Relaxed structures from a DFT study of interstitial Cr in MoS2 (P63/mmc)

They can include metastable forms and reference structures, such as a clean host or a free molecule. Learned potentials proposed many of the starting structures, and made any amorphous part.

A periodic cell (CrMo18S36, charge +4), relaxed in r2SCAN+rVV10:
55
Lattice="9.5196 0 0 4.7598 8.2442 0 0 0 12.4361" pbc="T T T"
Cr 9.506 0 0.003
S 1.569 0.904 1.532
S 4.763 0.912 1.538
S 7.952 0.901 1.538
S 3.169 3.67 1.537
S 6.358 3.671 1.522
S 4.755 6.443 1.535
S 9.524 3.678 1.558
S 7.942 6.413 1.561
S 11.104 6.415 1.568
Mo 3.179 1.837 3.076
Mo 6.34 1.839 3.073
Mo 9.517 1.851 3.113
Mo 4.762 4.572 3.071
Mo 7.922 4.576 3.102
Mo 11.106 4.579 3.108
Mo 6.356 7.32 3.112
Mo 9.514 7.334 3.111
Mo 12.675 7.32 3.128
S 1.601 0.932 4.639
S 4.765 0.946 4.639
S 7.924 0.934 4.645
S 3.196 3.666 4.635
S 6.332 3.659 4.635
S 4.765 6.403 4.646
S 9.519 3.674 4.66
S 7.932 6.417 4.662
S 11.102 6.417 4.668
S 3.177 1.827 7.762
S 6.348 1.826 7.769
S 9.515 1.842 7.784
S 4.76 4.567 7.768
S 7.947 4.586 7.795
S 11.083 4.579 7.795
S 6.355 7.311 7.784
S 9.513 7.298 7.791
S 12.678 7.313 7.79
Mo 1.603 0.924 9.301
Mo 4.765 0.909 9.319
Mo 7.925 0.925 9.319
Mo 3.173 3.665 9.32
Mo 6.357 3.668 9.326
Mo 4.763 6.392 9.313
Mo 9.517 3.672 9.358
Mo 7.938 6.406 9.357
Mo 11.099 6.408 9.354
S 3.175 1.829 10.861
S 6.338 1.832 10.868
S 9.528 1.802 10.894
S 4.755 4.566 10.87
S 7.92 4.573 10.908
S 11.11 4.575 10.892
S 6.321 7.345 10.892
S 9.516 7.332 10.893
S 12.716 7.336 10.897

A periodic cell (CrMo18S36, charge +4, atomic moments summing to 3.5 μB), relaxed in r2SCAN+rVV10:
55
Lattice="9.5196 0 0 4.7598 8.2442 0 0 0 12.4361" pbc="T T T"
S 1.585 0.919 1.62
S 4.758 0.914 1.607
S 7.952 0.917 1.611
S 3.169 3.665 1.604
S 6.355 3.67 1.595
S 9.523 3.673 1.619
S 4.766 6.441 1.61
S 7.942 6.414 1.621
S 11.101 6.412 1.622
Mo 6.332 1.838 3.142
Mo 4.756 4.568 3.137
Mo 3.18 1.838 3.153
Mo 9.515 1.845 3.181
Mo 7.925 4.577 3.168
Mo 11.105 4.578 3.172
Mo 6.353 7.322 3.181
Mo 9.515 7.331 3.174
Mo 12.678 7.324 3.176
S 1.6 0.93 4.707
S 4.767 0.937 4.705
S 7.921 0.93 4.704
S 3.191 3.67 4.703
S 6.331 3.662 4.697
S 9.519 3.676 4.718
S 4.76 6.403 4.701
S 7.938 6.414 4.719
S 11.107 6.418 4.72
S 3.172 1.826 7.71
S 6.341 1.831 7.711
S 9.519 1.841 7.729
S 4.76 4.568 7.711
S 7.948 4.582 7.732
S 11.088 4.574 7.726
S 6.358 7.314 7.726
S 9.512 7.307 7.724
S 12.679 7.315 7.722
Mo 7.926 0.922 9.249
Mo 4.764 6.4 9.248
Mo 1.601 0.921 9.253
Mo 4.764 0.914 9.256
Mo 3.174 3.667 9.257
Mo 6.354 3.667 9.262
Mo 9.523 3.676 9.292
Mo 7.947 6.407 9.288
Mo 11.098 6.407 9.276
S 3.177 1.833 10.807
S 6.337 1.831 10.809
S 9.513 1.803 10.82
S 4.756 4.571 10.81
S 7.924 4.574 10.835
S 11.11 4.579 10.825
S 6.326 7.327 10.819
S 9.521 7.33 10.823
S 12.694 7.325 10.809
Cr -0.001 -0.001 12.433

A periodic cell (CrMo18S36, charge +2, atomic moments summing to 3.5 μB), relaxed in r2SCAN+rVV10:
55
Lattice="9.5196 0 0 4.7598 8.2442 0 0 0 12.4361" pbc="T T T"
S 1.61 0.937 1.591
S 4.753 0.918 1.572
S 7.946 0.925 1.576
S 3.167 3.662 1.569
S 6.35 3.669 1.556
S 9.522 3.671 1.574
S 4.768 6.434 1.576
S 7.937 6.417 1.575
S 11.099 6.412 1.576
Mo 3.184 1.84 3.132
Mo 6.332 1.837 3.107
Mo 9.52 1.842 3.139
Mo 4.755 4.568 3.102
Mo 7.925 4.578 3.121
Mo 11.103 4.579 3.128
Mo 6.355 7.329 3.138
Mo 9.515 7.328 3.129
Mo 12.678 7.325 3.132
S 1.597 0.926 4.687
S 4.771 0.925 4.682
S 7.923 0.924 4.675
S 3.185 3.675 4.68
S 6.333 3.661 4.668
S 9.516 3.673 4.683
S 4.758 6.404 4.67
S 7.936 6.409 4.684
S 11.104 6.414 4.686
S 3.175 1.83 7.744
S 6.343 1.835 7.745
S 4.764 4.571 7.746
S 11.094 4.569 7.749
S 9.508 7.32 7.748
S 12.683 7.318 7.742
S 9.521 1.84 7.759
S 7.946 4.583 7.762
S 6.357 7.32 7.755
Mo 1.601 0.92 9.297
Mo 4.764 0.916 9.3
Mo 7.924 0.915 9.291
Mo 3.176 3.665 9.301
Mo 6.354 3.667 9.308
Mo 9.524 3.676 9.327
Mo 4.759 6.402 9.291
Mo 7.946 6.407 9.323
Mo 11.094 6.404 9.296
S 12.668 7.307 10.837
S 3.18 1.832 10.854
S 6.342 1.827 10.855
S 9.511 1.81 10.854
S 4.757 4.573 10.855
S 7.929 4.575 10.874
S 11.112 4.582 10.86
S 6.333 7.319 10.854
S 9.526 7.326 10.857
Cr 14.276 8.242 12.433

A periodic cell (CrMo18S36, atomic moments summing to 3.3 μB), relaxed in r2SCAN+rVV10:
55
Lattice="9.5196 0 0 4.7598 8.2442 0 0 0 12.4361" pbc="T T T"
Cr 3.097 1.833 0.455
S 1.457 0.836 1.592
S 4.833 0.894 1.625
S 7.931 0.92 1.649
S 6.357 3.669 1.646
S 9.521 3.664 1.637
S 3.197 3.769 1.625
S 7.936 6.399 1.637
S 11.109 6.415 1.646
S 4.764 6.415 1.65
Mo 6.357 1.84 3.208
Mo 9.501 1.838 3.209
Mo 3.176 1.866 3.194
Mo 4.779 4.591 3.212
Mo 7.937 4.575 3.195
Mo 11.096 4.579 3.206
Mo 6.355 7.291 3.214
Mo 9.506 7.305 3.207
Mo 12.69 7.328 3.198
S 1.61 0.921 4.734
S 4.745 0.919 4.737
S 7.933 0.914 4.764
S 3.178 3.672 4.75
S 6.362 3.666 4.761
S 9.518 3.665 4.759
S 4.761 6.419 4.766
S 7.942 6.397 4.76
S 11.102 6.413 4.753
S 3.174 1.831 7.673
S 6.367 1.838 7.683
S 9.501 1.835 7.688
S 4.781 4.591 7.684
S 7.937 4.579 7.711
S 11.087 4.593 7.685
S 6.344 7.309 7.686
S 9.522 7.306 7.687
S 12.693 7.327 7.709
Mo 1.563 0.903 9.211
Mo 4.794 0.902 9.211
Mo 3.177 3.701 9.207
Mo 7.933 0.92 9.259
Mo 6.349 3.663 9.257
Mo 9.528 3.66 9.257
Mo 4.766 6.412 9.257
Mo 7.935 6.419 9.256
Mo 11.107 6.412 9.256
S 3.184 1.838 10.674
S 6.335 1.825 10.806
S 9.528 1.819 10.808
S 4.749 4.572 10.802
S 7.933 4.578 10.816
S 11.118 4.576 10.802
S 6.344 7.339 10.803
S 9.523 7.333 10.804
S 12.691 7.325 10.816

A periodic cell (CrMo18S36, charge -2), relaxed in r2SCAN+rVV10:
55
Lattice="9.5196 0 0 4.7598 8.2442 0 0 0 12.4361" pbc="T T T"
Cr 3.15 1.826 0.492
S 1.577 0.919 1.555
S 7.94 0.936 1.619
S 4.754 0.95 1.565
S 3.197 3.645 1.562
S 6.335 3.66 1.599
S 9.543 3.667 1.611
S 4.775 6.411 1.613
S 7.946 6.432 1.614
S 11.108 6.412 1.609
Mo 7.928 4.574 3.142
Mo 6.342 1.836 3.163
Mo 9.506 1.838 3.181
Mo 4.756 4.577 3.162
Mo 11.099 4.588 3.183
Mo 6.34 7.316 3.176
Mo 9.525 7.314 3.181
Mo 12.687 7.321 3.151
Mo 3.162 1.814 3.251
S 1.558 0.901 4.734
S 4.781 0.903 4.726
S 7.924 0.906 4.716
S 3.173 3.68 4.726
S 6.358 3.672 4.712
S 9.508 3.677 4.715
S 4.747 6.412 4.715
S 7.936 6.399 4.709
S 11.124 6.422 4.724
S 3.173 1.833 7.71
S 6.366 1.846 7.711
S 9.502 1.844 7.715
S 4.785 4.584 7.716
S 7.936 4.579 7.743
S 11.08 4.587 7.717
S 6.345 7.306 7.712
S 9.518 7.301 7.712
S 12.693 7.329 7.735
Mo 1.568 0.905 9.239
Mo 4.787 0.901 9.234
Mo 3.175 3.695 9.239
Mo 7.935 0.93 9.284
Mo 6.351 3.662 9.289
Mo 9.527 3.659 9.292
Mo 4.772 6.409 9.282
Mo 7.933 6.425 9.289
Mo 11.101 6.41 9.276
S 3.176 1.831 10.817
S 6.322 1.818 10.834
S 9.538 1.813 10.838
S 4.741 4.566 10.832
S 7.933 4.582 10.845
S 11.125 4.573 10.833
S 9.524 7.345 10.83
S 12.69 7.326 10.834
S 6.339 7.351 10.834

A periodic cell (CrMo18S36, charge -2, atomic moments summing to 1.7 μB), relaxed in r2SCAN+rVV10:
55
Lattice="9.5196 0 0 4.7598 8.2442 0 0 0 12.4361" pbc="T T T"
Cr 14.27 8.241 0.007
S 1.59 0.917 1.571
S 4.759 0.934 1.58
S 7.925 0.942 1.567
S 3.184 3.657 1.585
S 6.34 3.664 1.582
S 9.521 3.689 1.558
S 4.77 6.396 1.578
S 7.952 6.409 1.562
S 11.097 6.411 1.569
Mo 9.505 1.884 3.138
Mo 7.936 4.586 3.132
Mo 11.107 4.57 3.13
Mo 6.387 7.295 3.142
Mo 9.513 7.342 3.132
Mo 12.667 7.334 3.134
Mo 3.185 1.838 3.153
Mo 6.329 1.844 3.155
Mo 4.758 4.552 3.158
S 1.573 0.912 4.684
S 4.758 0.925 4.706
S 7.936 0.924 4.69
S 3.171 3.661 4.706
S 6.352 3.669 4.707
S 9.521 3.686 4.694
S 4.756 6.42 4.681
S 7.951 6.408 4.703
S 11.102 6.415 4.684
S 3.179 1.83 7.744
S 6.327 1.836 7.725
S 9.524 1.825 7.746
S 4.758 4.557 7.734
S 7.927 4.576 7.726
S 11.107 4.584 7.724
S 6.343 7.32 7.737
S 9.52 7.318 7.724
S 12.706 7.331 7.744
Mo 1.612 0.909 9.293
Mo 4.767 0.9 9.297
Mo 7.893 0.95 9.285
Mo 3.171 3.675 9.299
Mo 6.342 3.658 9.298
Mo 9.523 3.69 9.273
Mo 4.775 6.361 9.29
Mo 7.949 6.404 9.277
Mo 11.093 6.408 9.278
S 7.939 4.58 10.848
S 11.096 4.587 10.845
S 3.182 1.833 10.859
S 6.328 1.835 10.867
S 9.512 1.842 10.85
S 4.758 4.556 10.87
S 6.349 7.309 10.862
S 9.52 7.311 10.852
S 12.693 7.328 10.856

A periodic cell (CrMo18S36, charge -2, atomic moments summing to 3.4 μB), relaxed in r2SCAN+rVV10:
55
Lattice="9.5196 0 0 4.7598 8.2442 0 0 0 12.4361" pbc="T T T"
Cr 14.271 8.242 0.007
S 1.584 0.916 1.555
S 4.757 0.936 1.58
S 7.929 0.934 1.565
S 3.187 3.657 1.585
S 6.338 3.666 1.584
S 9.519 3.681 1.556
S 4.77 6.406 1.57
S 7.95 6.408 1.568
S 11.096 6.41 1.572
Mo 9.511 1.872 3.133
Mo 7.937 4.576 3.133
Mo 11.105 4.566 3.131
Mo 6.374 7.311 3.138
Mo 9.513 7.346 3.134
Mo 12.669 7.325 3.133
Mo 3.184 1.839 3.16
Mo 6.329 1.842 3.155
Mo 4.755 4.567 3.16
S 1.575 0.917 4.688
S 4.763 0.926 4.71
S 7.94 0.922 4.686
S 3.178 3.666 4.709
S 6.351 3.67 4.707
S 9.521 3.678 4.691
S 4.762 6.426 4.684
S 7.947 6.408 4.697
S 11.102 6.413 4.684
S 3.179 1.832 7.743
S 6.331 1.836 7.732
S 9.517 1.819 7.742
S 4.758 4.565 7.738
S 7.929 4.574 7.725
S 11.1 4.579 7.722
S 6.34 7.322 7.741
S 9.515 7.317 7.721
S 12.704 7.327 7.741
Mo 1.609 0.919 9.293
Mo 4.766 0.897 9.295
Mo 7.906 0.933 9.289
Mo 3.175 3.678 9.298
Mo 6.342 3.667 9.297
Mo 9.525 3.675 9.271
Mo 4.768 6.373 9.294
Mo 7.949 6.405 9.277
Mo 11.095 6.407 9.271
S 7.942 4.578 10.846
S 11.093 4.587 10.845
S 3.183 1.833 10.856
S 6.33 1.836 10.861
S 9.511 1.833 10.86
S 4.76 4.564 10.872
S 6.345 7.316 10.864
S 9.522 7.309 10.852
S 12.697 7.329 10.871

A periodic cell (CrMo18S36, charge -4), relaxed in r2SCAN+rVV10:
55
Lattice="9.5196 0 0 4.7598 8.2442 0 0 0 12.4361" pbc="T T T"
Cr 3.155 1.823 0.516
S 1.523 0.889 1.489
S 4.805 0.917 1.507
S 3.192 3.697 1.509
S 7.931 0.948 1.639
S 6.348 3.667 1.603
S 9.535 3.663 1.613
S 4.777 6.405 1.635
S 7.941 6.424 1.616
S 11.106 6.411 1.64
Mo 3.166 1.826 3.176
Mo 6.334 1.864 3.196
Mo 9.51 1.853 3.204
Mo 4.779 4.561 3.191
Mo 7.932 4.579 3.167
Mo 11.088 4.57 3.199
Mo 6.36 7.304 3.204
Mo 9.502 7.306 3.204
Mo 12.689 7.325 3.166
S 1.601 0.922 4.719
S 4.741 0.92 4.718
S 7.921 0.907 4.734
S 3.173 3.647 4.715
S 6.363 3.677 4.745
S 9.506 3.672 4.739
S 4.748 6.412 4.734
S 7.932 6.397 4.739
S 11.125 6.42 4.734
S 3.174 1.832 7.703
S 6.367 1.849 7.704
S 9.496 1.841 7.704
S 4.785 4.586 7.712
S 7.939 4.58 7.735
S 11.084 4.584 7.713
S 6.343 7.306 7.695
S 9.519 7.301 7.704
S 12.69 7.327 7.727
Mo 1.567 0.902 9.224
Mo 4.783 0.898 9.224
Mo 3.176 3.689 9.231
Mo 7.932 0.923 9.276
Mo 6.357 3.669 9.282
Mo 9.53 3.657 9.285
Mo 4.773 6.417 9.275
Mo 7.932 6.426 9.277
Mo 11.099 6.41 9.27
S 6.315 1.822 10.826
S 9.546 1.808 10.833
S 4.742 4.57 10.823
S 7.939 4.585 10.839
S 11.126 4.568 10.829
S 9.516 7.35 10.825
S 12.689 7.327 10.833
S 6.348 7.361 10.833
S 3.165 1.825 10.868

A periodic cell (CrMo18S36, charge -3, atomic moments summing to 0.7 μB), relaxed in r2SCAN+rVV10:
55
Lattice="9.5196 0 0 4.7598 8.2442 0 0 0 12.4361" pbc="T T T"
Cr 3.157 1.819 0.502
S 1.456 0.845 1.53
S 4.856 0.877 1.538
S 3.186 3.762 1.534
S 7.916 0.931 1.641
S 6.353 3.677 1.599
S 9.509 3.665 1.602
S 4.767 6.4 1.626
S 7.938 6.404 1.605
S 11.111 6.412 1.616
Mo 3.192 1.843 3.168
Mo 6.341 1.879 3.197
Mo 9.497 1.853 3.187
Mo 4.795 4.578 3.196
Mo 7.928 4.577 3.166
Mo 11.079 4.576 3.172
Mo 6.358 7.298 3.184
Mo 9.512 7.3 3.18
Mo 12.69 7.311 3.167
S 1.605 0.927 4.703
S 4.754 0.91 4.717
S 7.929 0.913 4.733
S 3.17 3.666 4.715
S 9.512 3.669 4.73
S 4.767 6.418 4.738
S 7.938 6.404 4.729
S 11.102 6.408 4.72
S 6.365 3.681 4.756
S 3.173 1.831 7.723
S 6.369 1.847 7.721
S 9.504 1.84 7.709
S 4.776 4.587 7.72
S 7.942 4.586 7.743
S 11.079 4.593 7.707
S 6.341 7.305 7.706
S 9.526 7.301 7.719
S 12.688 7.326 7.73
Mo 1.54 0.886 9.241
Mo 4.812 0.886 9.242
Mo 3.146 3.724 9.238
Mo 7.949 0.912 9.284
Mo 6.366 3.679 9.286
Mo 9.534 3.662 9.287
Mo 4.755 6.416 9.281
Mo 7.932 6.427 9.287
Mo 11.108 6.401 9.28
S 3.171 1.826 10.752
S 6.344 1.827 10.827
S 9.531 1.82 10.838
S 4.743 4.576 10.82
S 7.94 4.585 10.845
S 11.11 4.578 10.844
S 6.336 7.337 10.842
S 9.53 7.331 10.833
S 12.688 7.324 10.846

A periodic cell (CrMo18S36, charge -1, atomic moments summing to 2.4 μB), relaxed in r2SCAN+rVV10:
55
Lattice="9.5196 0 0 4.7598 8.2442 0 0 0 12.4361" pbc="T T T"
Cr 3.142 1.826 0.478
S 1.478 0.856 1.563
S 4.839 0.887 1.59
S 7.935 0.92 1.636
S 6.347 3.664 1.635
S 9.516 3.668 1.623
S 3.188 3.757 1.584
S 4.76 6.413 1.634
S 7.934 6.406 1.625
S 11.113 6.416 1.625
Mo 3.202 1.844 3.211
Mo 6.356 1.828 3.194
Mo 9.5 1.842 3.197
Mo 4.762 4.59 3.193
Mo 7.93 4.574 3.179
Mo 11.09 4.586 3.192
Mo 6.346 7.306 3.194
Mo 9.516 7.311 3.193
Mo 12.691 7.327 3.183
S 1.603 0.927 4.721
S 4.762 0.907 4.738
S 3.167 3.669 4.737
S 6.354 3.667 4.743
S 9.512 3.67 4.742
S 4.759 6.419 4.749
S 7.935 6.403 4.739
S 11.104 6.413 4.743
S 7.936 0.913 4.753
S 3.175 1.834 7.694
S 6.367 1.841 7.695
S 9.503 1.837 7.699
S 4.784 4.59 7.698
S 7.936 4.578 7.725
S 11.084 4.59 7.698
S 6.343 7.312 7.7
S 9.522 7.303 7.696
S 12.692 7.327 7.719
Mo 1.561 0.906 9.228
Mo 4.794 0.893 9.22
Mo 3.174 3.707 9.222
Mo 7.934 0.921 9.27
Mo 6.348 3.661 9.268
Mo 9.528 3.657 9.272
Mo 4.765 6.414 9.268
Mo 7.935 6.421 9.27
Mo 11.104 6.411 9.265
S 3.18 1.836 10.733
S 6.33 1.821 10.819
S 9.528 1.818 10.825
S 4.748 4.574 10.815
S 7.932 4.578 10.828
S 11.118 4.577 10.819
S 6.341 7.342 10.818
S 9.523 7.337 10.818
S 12.69 7.326 10.827

A periodic cell (CrMo18S36, charge +1, atomic moments summing to 4.3 μB), relaxed in r2SCAN+rVV10:
55
Lattice="9.5196 0 0 4.7598 8.2442 0 0 0 12.4361" pbc="T T T"
S 1.601 0.929 1.597
S 4.762 0.927 1.598
S 7.919 0.934 1.596
S 3.178 3.669 1.597
S 6.347 3.67 1.596
S 9.521 3.675 1.592
S 4.764 6.395 1.597
S 7.938 6.417 1.592
S 11.105 6.416 1.591
Mo 7.929 4.581 3.147
Mo 11.105 4.581 3.146
Mo 9.517 7.332 3.145
Mo 12.684 7.325 3.149
Mo 3.178 1.838 3.154
Mo 6.333 1.84 3.156
Mo 9.516 1.841 3.15
Mo 4.757 4.567 3.158
Mo 6.35 7.324 3.151
S 1.589 0.921 4.699
S 4.761 0.923 4.706
S 7.933 0.921 4.699
S 3.175 3.667 4.708
S 6.351 3.67 4.71
S 9.522 3.671 4.7
S 4.76 6.414 4.7
S 7.937 6.417 4.7
S 11.108 6.418 4.699
S 3.171 1.827 7.731
S 6.342 1.827 7.729
S 9.519 1.83 7.729
S 4.757 4.573 7.729
S 7.927 4.574 7.72
S 11.104 4.577 7.722
S 6.346 7.323 7.731
S 9.518 7.321 7.723
S 12.69 7.323 7.731
Mo 1.595 0.919 9.28
Mo 4.762 0.912 9.284
Mo 7.929 0.92 9.278
Mo 3.174 3.663 9.283
Mo 6.35 3.663 9.282
Mo 9.522 3.677 9.272
Mo 4.763 6.403 9.279
Mo 7.946 6.405 9.274
Mo 11.1 6.406 9.275
S 3.174 1.828 10.838
S 6.34 1.828 10.838
S 9.515 1.849 10.832
S 4.757 4.569 10.837
S 7.932 4.574 10.834
S 11.101 4.575 10.832
S 6.359 7.311 10.834
S 9.517 7.317 10.832
S 12.677 7.315 10.832
Cr 14.277 8.243 12.433

A periodic cell (CrMo18S36, charge +3, atomic moments summing to 2.7 μB), relaxed in r2SCAN+rVV10:
55
Lattice="9.5196 0 0 4.7598 8.2442 0 0 0 12.4361" pbc="T T T"
S 3.171 3.67 1.55
S 6.357 3.673 1.543
S 1.578 0.916 1.565
S 4.761 0.917 1.552
S 7.941 0.918 1.563
S 9.524 3.678 1.562
S 4.76 6.431 1.564
S 7.944 6.415 1.564
S 11.103 6.415 1.567
Mo 3.18 1.838 3.093
Mo 6.332 1.841 3.09
Mo 9.511 1.846 3.123
Mo 4.759 4.566 3.086
Mo 7.93 4.58 3.112
Mo 11.107 4.579 3.116
Mo 6.354 7.319 3.123
Mo 9.517 7.332 3.117
Mo 12.678 7.325 3.126
S 1.599 0.928 4.656
S 4.763 0.937 4.657
S 7.92 0.93 4.662
S 3.19 3.664 4.657
S 6.335 3.662 4.655
S 9.52 3.673 4.671
S 4.762 6.4 4.659
S 7.939 6.413 4.673
S 11.105 6.416 4.675
S 3.174 1.828 7.754
S 6.34 1.831 7.757
S 9.517 1.844 7.771
S 4.759 4.571 7.758
S 7.944 4.582 7.775
S 11.089 4.58 7.772
S 6.359 7.314 7.768
S 9.516 7.307 7.772
S 12.68 7.316 7.774
Mo 1.601 0.92 9.304
Mo 4.762 0.913 9.313
Mo 7.925 0.925 9.306
Mo 3.172 3.666 9.313
Mo 6.349 3.664 9.318
Mo 9.52 3.678 9.343
Mo 4.768 6.398 9.307
Mo 7.946 6.403 9.34
Mo 11.098 6.406 9.336
S 3.175 1.83 10.862
S 6.335 1.83 10.866
S 9.519 1.812 10.866
S 4.755 4.566 10.867
S 7.922 4.571 10.887
S 11.108 4.574 10.88
S 6.338 7.327 10.867
S 9.518 7.327 10.878
S 12.699 7.329 10.863
Cr 14.277 8.243 12.433

A periodic cell (CrMo18S36, charge +3, atomic moments summing to 4.4 μB), relaxed in r2SCAN+rVV10:
55
Lattice="9.5196 0 0 4.7598 8.2442 0 0 0 12.4361" pbc="T T T"
S 1.611 0.936 1.621
S 4.753 0.916 1.603
S 7.952 0.923 1.602
S 3.167 3.66 1.6
S 6.349 3.667 1.585
S 9.521 3.669 1.606
S 4.77 6.438 1.601
S 7.937 6.416 1.607
S 11.098 6.411 1.607
Mo 6.332 1.835 3.136
Mo 4.753 4.569 3.131
Mo 3.183 1.839 3.163
Mo 9.521 1.842 3.171
Mo 7.922 4.576 3.153
Mo 11.102 4.578 3.159
Mo 6.354 7.329 3.17
Mo 9.514 7.328 3.161
Mo 12.677 7.323 3.162
S 1.597 0.928 4.713
S 4.772 0.927 4.706
S 7.923 0.925 4.696
S 3.185 3.678 4.703
S 6.331 3.662 4.69
S 9.515 3.675 4.708
S 4.758 6.406 4.692
S 7.935 6.411 4.709
S 11.106 6.416 4.709
S 3.173 1.828 7.72
S 6.344 1.833 7.721
S 9.521 1.838 7.737
S 4.764 4.569 7.721
S 7.948 4.582 7.74
S 11.093 4.566 7.726
S 6.356 7.319 7.734
S 9.506 7.317 7.723
S 12.682 7.317 7.717
Mo 1.601 0.921 9.268
Mo 4.765 0.916 9.268
Mo 7.925 0.915 9.259
Mo 3.177 3.666 9.27
Mo 6.357 3.668 9.277
Mo 9.525 3.675 9.299
Mo 4.758 6.402 9.259
Mo 7.947 6.409 9.294
Mo 11.095 6.405 9.266
S 3.181 1.833 10.822
S 6.342 1.829 10.822
S 9.509 1.806 10.828
S 4.758 4.575 10.823
S 7.93 4.577 10.844
S 11.112 4.585 10.83
S 6.327 7.321 10.828
S 9.526 7.328 10.827
S 12.668 7.308 10.808
Cr 9.518 -0.001 12.433

A periodic cell (CrMo38S76, charge +3, atomic moments summing to 2.7 μB), relaxed in r2SCAN+rVV10:
115
Lattice="-11.1062 -8.2442 0 1.5866 -13.7404 0 -3.1732 -5.4962 12.4361" pbc="T T T"
Cr -0.001 -0.001 0
S -7.943 -21.075 1.568
S -9.518 -18.313 1.565
S -6.331 -18.301 1.558
S -7.927 -15.575 1.561
S -4.755 -15.56 1.561
S -1.589 -15.569 1.567
S -9.516 -12.838 1.562
S -6.355 -12.821 1.561
S -3.193 -12.816 1.559
S -0.002 -12.826 1.574
S -11.108 -10.088 1.577
S -7.931 -10.077 1.566
S -4.768 -10.067 1.558
S -1.598 -10.059 1.559
S -6.329 -7.321 1.556
S -3.172 -7.323 1.557
S 0.001 -7.331 1.559
S -4.75 -4.569 1.559
S -1.589 -4.59 1.562
Mo -9.522 -20.136 3.131
Mo -6.326 -20.136 3.1
Mo -7.927 -17.403 3.117
Mo -4.752 -17.393 3.113
Mo -9.515 -14.662 3.113
Mo -6.345 -14.652 3.115
Mo -0.011 -14.659 3.138
Mo -3.172 -14.645 3.118
Mo -11.105 -11.933 3.117
Mo -7.938 -11.906 3.119
Mo -4.77 -11.9 3.113
Mo -1.609 -11.891 3.106
Mo -9.51 -9.166 3.135
Mo -3.178 -9.151 3.111
Mo -0.001 -9.158 3.115
Mo -6.348 -9.15 3.116
Mo -4.753 -6.403 3.111
Mo -1.587 -6.414 3.113
Mo -3.167 -3.659 3.12
S -7.919 -21.056 4.667
S -9.519 -18.311 4.678
S -6.334 -18.319 4.669
S -3.169 -18.314 4.672
S -11.107 -15.574 4.67
S -7.928 -15.573 4.671
S -4.758 -15.564 4.672
S -1.593 -15.569 4.682
S -9.522 -12.835 4.675
S -6.349 -12.82 4.671
S -3.18 -12.808 4.67
S -0.015 -12.81 4.672
S -11.106 -10.089 4.675
S -7.927 -10.075 4.681
S -4.764 -10.066 4.67
S -1.596 -10.071 4.67
S -6.345 -7.311 4.667
S -3.175 -7.323 4.67
S -1.584 -4.587 4.675
S -11.11 -22.894 7.761
S -9.519 -20.158 7.766
S -6.348 -20.169 7.769
S -11.097 -17.41 7.766
S -7.929 -17.414 7.766
S -4.766 -17.405 7.755
S -1.587 -17.392 7.761
S -12.678 -14.671 7.764
S -9.513 -14.673 7.766
S -6.344 -14.66 7.765
S -3.172 -14.646 7.761
S -11.1 -11.911 7.754
S -7.936 -11.917 7.764
S -4.765 -11.908 7.765
S -1.587 -11.906 7.766
S -9.524 -9.167 7.764
S -6.359 -9.162 7.767
S -3.175 -9.17 7.758
S -4.774 -6.425 7.769
Mo -9.526 -23.821 9.316
Mo -11.106 -21.067 9.323
Mo -7.94 -21.078 9.325
Mo -12.692 -18.323 9.321
Mo -9.515 -18.33 9.325
Mo -6.345 -18.331 9.32
Mo -3.183 -18.314 9.301
Mo -11.085 -15.59 9.33
Mo -7.924 -15.581 9.323
Mo -4.755 -15.574 9.317
Mo -1.588 -15.548 9.319
Mo -12.682 -12.822 9.298
Mo -9.521 -12.836 9.318
Mo -6.348 -12.829 9.321
Mo -3.178 -12.818 9.323
Mo -7.942 -10.088 9.323
Mo -4.766 -10.077 9.319
Mo -6.367 -7.345 9.336
Mo -3.171 -7.345 9.305
S -11.104 -22.891 10.874
S -7.943 -22.911 10.877
S -9.521 -20.158 10.879
S -6.364 -20.16 10.88
S -12.694 -20.15 10.877
S -11.096 -17.421 10.877
S -7.926 -17.414 10.878
S -4.763 -17.404 10.87
S -1.585 -17.393 10.859
S -12.691 -14.654 10.862
S -9.5 -14.665 10.877
S -6.338 -14.66 10.875
S -3.178 -14.643 10.874
S -11.104 -11.912 10.869
S -7.938 -11.921 10.876
S -4.766 -11.905 10.875
S -6.362 -9.18 10.878
S -3.175 -9.168 10.871
S -4.75 -6.405 10.868
